Computed properties of CsAu2Cl3 (Cmcm)

CsAu2Cl3 was derived from CsAu2I3 (Cmcm; itself made from CsCu2Cl3 by substitution) by replacing I by Cl.

How was it computed?
PBE: plane-wave DFT (Quantum ESPRESSO), gave the structure
HSE06@PBE: hybrid DFT (GPAW), at the PBE geometry
PET-OMat-S: machine-learned potential, relaxed for itself

Computing times, on virtual CPUs of a shared server
Method | k-points | One run
PBE (Quantum ESPRESSO) | 3×3×5 | 2.7 min on 6 CPUs
HSE06@PBE (GPAW) | 2×2×3 | not given
PET-OMat-S | n/a | under 1 s on 1 CPU
One run is the wall time to compute the 12-atom cell from scratch, at fixed geometry with those k-points, plus any analysis of its bands, orbitals and charges, which differs between methods.

A machine-learned potential finds that this structure, once disturbed, distorts and gains at least 146 meV per atom.

What does the calculation predict?
Property | Method and value
Band gap (eV) | PBE gives 1.85, HSE06@PBE gives 2.89
Formation energy (eV/atom) | PBE gives −0.716, PET-OMat-S gives −0.843
Volume per atom (Å³) | PBE gives 33.44, PET-OMat-S gives 33.68

In PBE the gap is direct; the valence edge is mainly Au d and Cl p.

What is known of its stability?
At 0 K, PET-OMat-S finds it unstable, with imaginary vibration at the zone centre (down to 34i cm⁻¹).

Where are the atoms?
data_CsAu2Cl3
_symmetry_space_group_name_H-M 'Cmcm'
_symmetry_Int_Tables_number 63
_cell_length_a 10.252
_cell_length_b 13.795
_cell_length_c 5.675
_cell_angle_alpha 90
_cell_angle_beta 90
_cell_angle_gamma 90
loop_
_atom_site_label
_atom_site_fract_x
_atom_site_fract_y
_atom_site_fract_z
Cl1 0 0.1088 0.25
Cl2 0.2152 0.3633 0.25
Cs1 0 0.7377 0.25
Au1 0.2419 0 0

Cs has 8 Cl at 3.40 to 3.85 Å.